Y4C2Te (R-3m)

The starting structure is a calculated one from the Alexandria database (agm003455550).

Structure relaxed by r2SCAN in our DFT code. Also run on that structure: the hybrid HSE06 (our DFT code). Relaxed separately: PBEsol (our DFT code) and the machine-learned potential PET-MAD-S 1.6.

Computing times, on virtual CPUs of a shared AMD EPYC server
Method | k-points | One run
r2SCAN (our DFT code) | 11×11×11 | 80 s on 2 CPUs
r2SCAN (VASP) | 11×11×11 | not given
PBEsol (our DFT code) | 11×11×11 | 69 s on 1 CPU
r2SCAN+SOC (our DFT code) | 11×11×11 | 3.2 min on 2 CPUs
HSE06 (our DFT code) | 10×10×10 | 53 s on 16 CPUs
PET-MAD-S 1.6 | n/a | under 1 s on 1 CPU
One run is the wall time to compute the 7-atom cell from scratch, at fixed geometry with those k-points, plus any analysis of its bands, orbitals and charges, which differs between methods.

The formation energy's elemental references include diamond-cubic C. HSE06 tends to make a metal's bands too wide and its moments too large, so a GGA is often nearer to measurement. The density of states is a broadened average over interpolated bands, and can be 20% or more from the value at the Fermi level itself.

The crystal is trigonal (R-3m). Its primitive cell in POSCAR format:
Y4C2Te
1.0
-1.8762 3.2496 0
1.8762 3.2496 0
1.8762 -1.0832 -13.2817
C Y Te
2 4 1
Direct
0.1547 0.4227 0.732
0.8453 0.5773 0.268
0.7578 0.1211 0.6367
0.2422 0.8789 0.3633
0.4429 0.2786 0.1643
0.5571 0.7214 0.8357
0 0 0

At 0 K, PBEsol finds almost no stiffness against one strain.

Formation energy (eV/atom): r2SCAN gives −0.805, PBEsol gives −0.641, PET-MAD-S 1.6 gives −0.814
Volume per atom (Å³): r2SCAN gives 23.14, PBEsol gives 22.29, PET-MAD-S 1.6 gives 23.24
Bulk modulus (GPa): PET-MAD-S 1.6 gives 62
Density of states at E_F (states/eV per atom): r2SCAN gives 0.46, HSE06 gives 0.38, PBEsol gives 0.62
Highest phonon at Γ (cm⁻¹): PBEsol gives 403, PET-MAD-S 1.6 gives 436

It has no band gap in r2SCAN, and the states at the Fermi level are mainly Y d. It has none in HSE06 either.